Relaxed structures: In2O3

In In2O3, a fraction x of the In atoms was replaced by V. Every composition used one cell of 10 atoms with 4 of these sites, and the atoms and the lattice relaxed.

In2O3 (R-3c), relaxed in r2SCAN (VASP):
{"group": "R-3c", "cell": {"a": 5.519, "c": 14.59}, "sites": [["In", "12c", 0, 0, 0.1429], ["O", "18e", 0, 0.2967, 0.75]]}

VIn3O6 (R3), spin-polarized, relaxed in r2SCAN (VASP):
{"group": "R3", "cell": {"a": 5.415, "c": 14.321}, "sites": [["In", "3a", 0, 0, 0.1377], ["In", "3a", 0, 0, 0.6427], ["In", "3a", 0, 0, 0.8572], ["O", "9b", 0.0386, 0.6923, 0.4165], ["O", "9b", 0.0494, 0.375, 0.9208], ["V", "3a", 0, 0, 0.3506]]}

VIn3O6 (R3), spin-polarized, relaxed in PBEsol (VASP):
{"group": "R3", "cell": {"a": 5.416, "c": 14.205}, "sites": [["In", "3a", 0, 0, 0.1417], ["In", "3a", 0, 0, 0.3586], ["In", "3a", 0, 0, 0.8637], ["O", "9b", 0.0072, 0.6332, 0.9172], ["O", "9b", 0.0085, 0.2879, 0.7448], ["V", "3a", 0, 0, 0.6498]]}

VInO3 (R3c), spin-polarized, relaxed in r2SCAN (VASP):
{"group": "R3c", "cell": {"a": 5.3, "c": 13.984}, "sites": [["In", "6a", 0, 0, 0.3638], ["O", "18b", 0.0169, 0.3859, 0.4122], ["V", "6a", 0, 0, 0.1495]]}

V3InO6 (R3), spin-polarized, relaxed in r2SCAN (VASP):
{"group": "R3", "cell": {"a": 5.159, "c": 13.979}, "sites": [["In", "3a", 0, 0, 0.3623], ["O", "9b", 0.0106, 0.3198, 0.2451], ["O", "9b", 0.0249, 0.6358, 0.4165], ["V", "3a", 0, 0, 0.1543], ["V", "3a", 0, 0, 0.6477], ["V", "3a", 0, 0, 0.8509]]}

V2O3 (R-3c), spin-polarized, relaxed in r2SCAN (VASP):
{"group": "R-3c", "cell": {"a": 4.982, "c": 14.037}, "sites": [["O", "18e", 0, 0.3115, 0.75], ["V", "12c", 0, 0, 0.1525]]}
